Relaxed structures: InAlO3

In InAlO3, a fraction x of the Al atoms was replaced by Ga. Every composition used one cell of 10 atoms with 2 of these sites, and the atoms and the lattice relaxed.

In2AlGaO6 (R3), relaxed in LDA (VASP):
{"group": "R3", "cell": {"a": 5.194, "c": 13.624}, "sites": [["Al", "3a", 0, 0, 0.1012], ["Ga", "3a", 0, 0, 0.892], ["In", "3a", 0, 0, 0.3911], ["In", "3a", 0, 0, 0.6072], ["O", "9b", 0.0028, 0.6576, 0.8333], ["O", "9b", 0.0625, 0.3908, 0.6695]]}

InGaO3 (R32), relaxed in LDA (VASP):
{"group": "R32", "cell": {"a": 5.239, "c": 13.768}, "sites": [["Ga", "6c", 0, 0, 0.1054], ["In", "6c", 0, 0, 0.3918], ["O", "9d", 0, 0.2771, 0], ["O", "9e", 0, 0.6764, 0.5]]}
